Relaxed structures: SrPb5Te6

Hydrostatic pressure was applied to SrPb5Te6. The atoms and the lattice relaxed at each pressure.

SrPb5Te6 (C2/m), relaxed in AM05 (VASP):
{"group": "C2/m", "cell": {"a": 7.963, "b": 13.79, "c": 7.962, "beta": 109.46}, "sites": [["Pb", "2d", 0, 0.5, 0.5], ["Pb", "4g", 0, 0.3331, 0], ["Pb", "4h", 0, 0.1653, 0.5], ["Sr", "2a", 0, 0, 0], ["Te", "4i", 0.2457, 0.5, 0.2511], ["Te", "8j", 0.2468, 0.3309, 0.7473]]}

SrPb5Te6 (C2/m), relaxed in r2SCAN+rVV10 (our DFT code):
{"group": "C2/m", "cell": {"a": 7.998, "b": 13.846, "c": 7.994, "beta": 109.46}, "sites": [["Pb", "2d", 0, 0.5, 0.5], ["Pb", "4g", 0, 0.3333, 0], ["Pb", "4h", 0, 0.1659, 0.5], ["Sr", "2a", 0, 0, 0], ["Te", "4i", 0.2464, 0.5, 0.2508], ["Te", "8j", 0.2474, 0.3314, 0.7477]]}

SrPb5Te6 (C2/m), relaxed in optB88-vdW (CP2K):
{"group": "C2/m", "cell": {"a": 8.148, "b": 14.109, "c": 8.147, "beta": 109.46}, "sites": [["Pb", "2d", 0, 0.5, 0.5], ["Pb", "4g", 0, 0.3337, 0], ["Pb", "4h", 0, 0.1669, 0.5], ["Sr", "2a", 0, 0, 0], ["Te", "4i", 0.2499, 0.5, 0.25], ["Te", "8j", 0.2499, 0.1669, 0.2498]]}

SrPb5Te6 (C2/m), at 1.5 GPa, relaxed in r2SCAN (our DFT code):
{"group": "C2/m", "cell": {"a": 7.958, "b": 13.781, "c": 7.958, "beta": 109.46}, "sites": [["Pb", "2d", 0, 0.5, 0.5], ["Pb", "4g", 0, 0.3333, 0], ["Pb", "4h", 0, 0.1658, 0.5], ["Sr", "2a", 0, 0, 0], ["Te", "4i", 0.2466, 0.5, 0.2507], ["Te", "8j", 0.2475, 0.3314, 0.7479]]}

SrPb5Te6 (C2/m), at 1.5 GPa, relaxed in PBEsol (our DFT code):
{"group": "C2/m", "cell": {"a": 7.851, "b": 13.595, "c": 7.851, "beta": 109.46}, "sites": [["Pb", "2d", 0, 0.5, 0.5], ["Pb", "4g", 0, 0.3328, 0], ["Pb", "4h", 0, 0.1649, 0.5], ["Sr", "2a", 0, 0, 0], ["Te", "4i", 0.2462, 0.5, 0.2505], ["Te", "8j", 0.2473, 0.3313, 0.7476]]}

SrPb5Te6 (C2/m), at 1.5 GPa, relaxed in optB88-vdW (CP2K):
{"group": "C2/m", "cell": {"a": 8.049, "b": 13.939, "c": 8.05, "beta": 109.46}, "sites": [["Pb", "2d", 0, 0.5, 0.5], ["Pb", "4g", 0, 0.3335, 0], ["Pb", "4h", 0, 0.1667, 0.5], ["Sr", "2a", 0, 0, 0], ["Te", "4i", 0.2498, 0.5, 0.2499], ["Te", "8j", 0.2499, 0.1669, 0.2498]]}

SrPb5Te6 (C2/m), at 3 GPa, relaxed in r2SCAN (our DFT code):
{"group": "C2/m", "cell": {"a": 7.88, "b": 13.645, "c": 7.879, "beta": 109.46}, "sites": [["Pb", "2d", 0, 0.5, 0.5], ["Pb", "4g", 0, 0.3331, 0], ["Pb", "4h", 0, 0.1654, 0.5], ["Sr", "2a", 0, 0, 0], ["Te", "4i", 0.2466, 0.5, 0.2505], ["Te", "8j", 0.2476, 0.3315, 0.7479]]}

SrPb5Te6 (C2/m), at 3 GPa, relaxed in PBEsol (our DFT code):
{"group": "C2/m", "cell": {"a": 7.778, "b": 13.467, "c": 7.776, "beta": 109.45}, "sites": [["Pb", "2d", 0, 0.5, 0.5], ["Pb", "4g", 0, 0.3327, 0], ["Pb", "4h", 0, 0.1647, 0.5], ["Sr", "2a", 0, 0, 0], ["Te", "4i", 0.2462, 0.5, 0.2501], ["Te", "8j", 0.2474, 0.3314, 0.7477]]}

SrPb5Te6 (C2/m), at 3 GPa, relaxed in optB88-vdW (CP2K):
{"group": "C2/m", "cell": {"a": 7.965, "b": 13.792, "c": 7.968, "beta": 109.45}, "sites": [["Pb", "2d", 0, 0.5, 0.5], ["Pb", "4g", 0, 0.3334, 0], ["Pb", "4h", 0, 0.1665, 0.5], ["Sr", "2a", 0, 0, 0], ["Te", "4i", 0.2497, 0.5, 0.2497], ["Te", "8j", 0.25, 0.1669, 0.2498]]}

SrPb5Te6 (C2/m), at 4.5 GPa, relaxed in r2SCAN (our DFT code):
{"group": "C2/m", "cell": {"a": 7.812, "b": 13.523, "c": 7.808, "beta": 109.45}, "sites": [["Pb", "2d", 0, 0.5, 0.5], ["Pb", "4g", 0, 0.3329, 0], ["Pb", "4h", 0, 0.1651, 0.5], ["Sr", "2a", 0, 0, 0], ["Te", "4i", 0.2466, 0.5, 0.2502], ["Te", "8j", 0.2476, 0.3316, 0.7479]]}

SrPb5Te6 (C2/m), at 4.5 GPa, relaxed in PBEsol (our DFT code):
{"group": "C2/m", "cell": {"a": 7.713, "b": 13.35, "c": 7.712, "beta": 109.44}, "sites": [["Pb", "2d", 0, 0.5, 0.5], ["Pb", "4g", 0, 0.3325, 0], ["Pb", "4h", 0, 0.1645, 0.5], ["Sr", "2a", 0, 0, 0], ["Te", "4i", 0.2462, 0.5, 0.2497], ["Te", "8j", 0.2475, 0.3315, 0.7477]]}

SrPb5Te6 (C2/m), at 4.5 GPa, relaxed in AM05 (VASP):
{"group": "C2/m", "cell": {"a": 7.731, "b": 13.384, "c": 7.73, "beta": 109.45}, "sites": [["Pb", "2d", 0, 0.5, 0.5], ["Pb", "4g", 0, 0.3325, 0], ["Pb", "4h", 0, 0.1644, 0.5], ["Sr", "2a", 0, 0, 0], ["Te", "4i", 0.2458, 0.5, 0.2499], ["Te", "8j", 0.2472, 0.3313, 0.7475]]}

SrPb5Te6 (C2/m), at 4.5 GPa, relaxed in r2SCAN+rVV10 (our DFT code):
{"group": "C2/m", "cell": {"a": 7.77, "b": 13.452, "c": 7.77, "beta": 109.45}, "sites": [["Pb", "2d", 0, 0.5, 0.5], ["Pb", "4g", 0, 0.3328, 0], ["Pb", "4h", 0, 0.165, 0.5], ["Sr", "2a", 0, 0, 0], ["Te", "4i", 0.2465, 0.5, 0.25], ["Te", "8j", 0.2476, 0.3316, 0.7478]]}

SrPb5Te6 (C2/m), at 4.5 GPa, relaxed in optB88-vdW (CP2K):
{"group": "C2/m", "cell": {"a": 7.892, "b": 13.665, "c": 7.894, "beta": 109.45}, "sites": [["Pb", "2d", 0, 0.5, 0.5], ["Pb", "4g", 0, 0.3334, 0], ["Pb", "4h", 0, 0.1664, 0.5], ["Sr", "2a", 0, 0, 0], ["Te", "4i", 0.2498, 0.5, 0.2497], ["Te", "8j", 0.2499, 0.1669, 0.2498]]}
